Crystal record: BaLaCd2Sn2 (P-3m1)

This crystal was built from BaLaAu2Sn2 (P-3m1) by replacing Au by Cd.

Method
PBEsol: plane-wave DFT (our DFT code), gave the structure
MACE-MPA-0: machine-learned potential, relaxed for itself

Computing times, on virtual CPUs of a shared AMD EPYC server
Method | k-points | One run
PBEsol (our DFT code) | 10×10×5 | 56 s on 1 CPU
r2SCAN (our DFT code) | 10×10×5 | 75 s on 1 CPU
v2-sregTM (VASP) | 10×10×5 | not given
HSE06 (our DFT code) | 8×8×4 | 44 s on 6 CPUs
MACE-MPA-0 | n/a | under 1 s on 1 CPU
One run is the wall time to compute the 6-atom cell from scratch, at fixed geometry with those k-points, plus any analysis of its bands, orbitals and charges, which differs between methods.

PBEsol: This metal's shear constants change too much with the k-mesh or smearing to give. The plasma energy is the unscreened one, from the bands' slopes on the Fermi surface, which was sampled on a fine grid of its own, and not on the k-mesh. It is not the plasmon's energy, which is shifted by transitions between bands. Among metals that have been measured, Drude fits to optical data mostly come within 10% of such values for simple and noble metals. They are up to about 40% lower for transition metals and their compounds, and lower still for strongly correlated ones. The mean over directions is a root mean square, and can be far from the value in any one direction: here the values in the basal plane and along c differ by a factor of up to 2.9. The resistivity is only the part that phonons cause in a perfect, ordered crystal, by the Boltzmann equation with harmonic phonons and no thermal expansion. In tests, half of 74 compounds measured 1.1 to 2 times r2SCAN's value, or 1.2 to 2.1 times PBEsol's, in part from their defects. A quarter measured more, carbides often several times as much, and a few about a third less than was computed. With a mean free path under about 3 nm a real metal's resistivity begins to saturate. That is left out, and may be why PBEsol puts titanium's and vanadium's about 25% high. Vanadium's is 60% high in r2SCAN, which makes its coupling too strong. The mean over directions is the inverse of the mean conductivity, and is near a polycrystal's value.

Structure
The crystal is trigonal (P-3m1). Its primitive cell in extended XYZ format, in Å:
6
Lattice="4.9108 0 0 -2.4554 4.2529 0 0 0 8.558" pbc="T T T"
Sn 0 2.835 6.292
Sn 2.455 1.418 2.266
Ba 0 0 0
La 0 0 4.279
Cd 0 2.835 2.628
Cd 2.455 1.418 5.93

Stability
At 0 K, PBEsol finds no imaginary vibration in a supercell of 108 atoms.

Properties
Property | Method and value
Formation energy (eV/atom) | PBEsol gives −0.597, MACE-MPA-0 gives −0.563
Volume per atom (Å³) | PBEsol gives 29.79, MACE-MPA-0 gives 31.31
Resistivity from phonons at 300 K (mean over directions), in μΩ cm | PBEsol gives 86.0
Drude plasma energy (mean over directions), in eV | PBEsol gives 2.93

It has no band gap in PBEsol. It has none in HSE06 either. r2SCAN in our DFT code disagrees on the resistivity from phonons at 300 K (mean over directions), giving 123.2 μΩ cm.